Relaxed structures: SrNi2Sb2

One point defect at a time was put into SrNi2Sb2: Ni vacancy (4-fold site); Ni vacancy (5-fold site); Sr vacancy. The perfect cell has 30 atoms. Its lattice was held, and the atoms relaxed.

SrNi2Sb2 (P4/nmm), relaxed in PBEsol:
{"group": "P4/nmm", "origin": 2, "cell": {"a": 4.456, "c": 10.123}, "sites": [["Ni", "2a", 0.25, 0.75, 0], ["Ni", "2c", 0.25, 0.25, 0.3757], ["Sb", "2b", 0.25, 0.75, 0.5], ["Sb", "2c", 0.25, 0.25, 0.1245], ["Sr", "2c", 0.25, 0.25, 0.7589]]}

A neutral Ni vacancy (4-fold site) in SrNi2Sb2 (P4/nmm), 30-atom cell, relaxed in r2SCAN:
{"group": "C222", "cell": {"a": 6.361, "b": 19.082, "c": 10.21}, "sites": [["Ni", "2b", 0, 0.5, 0], ["Ni", "4g", 0, 0.1695, 0], ["Ni", "4g", 0, 0.3273, 0], ["Ni", "4k", 0.25, 0.25, 0.6198], ["Ni", "8l", 0.2498, 0.0828, 0.3747], ["Sb", "2c", 0, 0.5, 0.5], ["Sb", "2d", 0, 0, 0.5], ["Sb", "4h", 0, 0.1659, 0.5], ["Sb", "4h", 0, 0.3341, 0.5], ["Sb", "4k", 0.25, 0.25, 0.8708], ["Sb", "8l", 0.241, 0.4127, 0.1209], ["Sr", "4k", 0.25, 0.25, 0.2444], ["Sr", "8l", 0.2455, 0.0815, 0.7641]]}

A neutral Ni vacancy (4-fold site) in SrNi2Sb2 (P4/nmm), 30-atom cell, relaxed in PBEsol:
{"group": "C222", "cell": {"a": 6.302, "b": 18.907, "c": 10.123}, "sites": [["Ni", "2b", 0, 0.5, 0], ["Ni", "4g", 0, 0.17, 0], ["Ni", "4g", 0, 0.3275, 0], ["Ni", "4k", 0.25, 0.25, 0.6208], ["Ni", "8l", 0.2494, 0.0827, 0.3724], ["Sb", "2c", 0, 0.5, 0.5], ["Sb", "2d", 0, 0, 0.5], ["Sb", "4h", 0, 0.1658, 0.5], ["Sb", "4h", 0, 0.3342, 0.5], ["Sb", "4k", 0.25, 0.25, 0.87], ["Sb", "8l", 0.2438, 0.4134, 0.1198], ["Sr", "4k", 0.25, 0.25, 0.244], ["Sr", "8l", 0.2474, 0.0818, 0.7634]]}

A neutral Ni vacancy (5-fold site) in SrNi2Sb2 (P4/nmm), 30-atom cell, relaxed in r2SCAN:
{"group": "Cmm2", "cell": {"a": 6.361, "b": 19.082, "c": 10.21}, "sites": [["Ni", "2b", 0, 0.5, 0.375], ["Ni", "4c", 0.25, 0.25, 0.9997], ["Ni", "4e", 0, 0.1669, 0.3773], ["Ni", "4e", 0, 0.3323, 0.6218], ["Ni", "8f", 0.2386, 0.414, 0.0011], ["Sb", "2a", 0, 0, 0.8944], ["Sb", "2b", 0, 0.5, 0.1242], ["Sb", "4c", 0.25, 0.25, 0.4986], ["Sb", "4e", 0, 0.1665, 0.1233], ["Sb", "4e", 0, 0.3306, 0.8727], ["Sb", "8f", 0.2455, 0.416, 0.4991], ["Sr", "2a", 0, 0, 0.2411], ["Sr", "2b", 0, 0.5, 0.7583], ["Sr", "4e", 0, 0.1646, 0.7567], ["Sr", "4e", 0, 0.3328, 0.2408]]}

A neutral Ni vacancy (5-fold site) in SrNi2Sb2 (P4/nmm), 30-atom cell, relaxed in PBEsol:
{"group": "Cmm2", "cell": {"a": 6.302, "b": 18.907, "c": 10.123}, "sites": [["Ni", "2b", 0, 0.5, 0.3739], ["Ni", "4c", 0.25, 0.25, 0.0003], ["Ni", "4e", 0, 0.1665, 0.376], ["Ni", "4e", 0, 0.3329, 0.6232], ["Ni", "8f", 0.2408, 0.4143, 0.0004], ["Sb", "2a", 0, 0, 0.8893], ["Sb", "2b", 0, 0.5, 0.1241], ["Sb", "4c", 0.25, 0.25, 0.4986], ["Sb", "4e", 0, 0.1663, 0.1241], ["Sb", "4e", 0, 0.3308, 0.873], ["Sb", "8f", 0.2476, 0.4168, 0.5002], ["Sr", "2a", 0, 0, 0.2396], ["Sr", "2b", 0, 0.5, 0.7594], ["Sr", "4e", 0, 0.1653, 0.7573], ["Sr", "4e", 0, 0.3331, 0.2412]]}

A neutral Sr vacancy in SrNi2Sb2 (P4/nmm), 30-atom cell, relaxed in r2SCAN:
{"group": "Cmm2", "cell": {"a": 6.361, "b": 19.082, "c": 10.21}, "sites": [["Ni", "2a", 0, 0, 0.625], ["Ni", "2b", 0, 0.5, 0.377], ["Ni", "4c", 0.25, 0.25, 0.0018], ["Ni", "4e", 0, 0.1681, 0.3779], ["Ni", "4e", 0, 0.3352, 0.622], ["Ni", "8f", 0.2428, 0.4176, 0.0009], ["Sb", "2a", 0, 0, 0.881], ["Sb", "2b", 0, 0.5, 0.1271], ["Sb", "4c", 0.25, 0.25, 0.5022], ["Sb", "4e", 0, 0.164, 0.1244], ["Sb", "4e", 0, 0.3327, 0.8765], ["Sb", "8f", 0.2466, 0.0823, 0.4946], ["Sr", "2b", 0, 0.5, 0.7556], ["Sr", "4e", 0, 0.1657, 0.758], ["Sr", "4e", 0, 0.3329, 0.2427]]}

A neutral Sr vacancy in SrNi2Sb2 (P4/nmm), 30-atom cell, relaxed in PBEsol:
{"group": "Cmm2", "cell": {"a": 6.302, "b": 18.907, "c": 10.123}, "sites": [["Ni", "2a", 0, 0, 0.6276], ["Ni", "2b", 0, 0.5, 0.3765], ["Ni", "4c", 0.25, 0.25, 0.0019], ["Ni", "4e", 0, 0.1684, 0.3759], ["Ni", "4e", 0, 0.3351, 0.6235], ["Ni", "8f", 0.24, 0.4173, 0.0004], ["Sb", "2a", 0, 0, 0.8821], ["Sb", "2b", 0, 0.5, 0.1288], ["Sb", "4c", 0.25, 0.25, 0.5023], ["Sb", "4e", 0, 0.1632, 0.1242], ["Sb", "4e", 0, 0.3322, 0.8754], ["Sb", "8f", 0.2466, 0.0825, 0.4948], ["Sr", "2b", 0, 0.5, 0.7559], ["Sr", "4e", 0, 0.1655, 0.7585], ["Sr", "4e", 0, 0.3324, 0.2422]]}
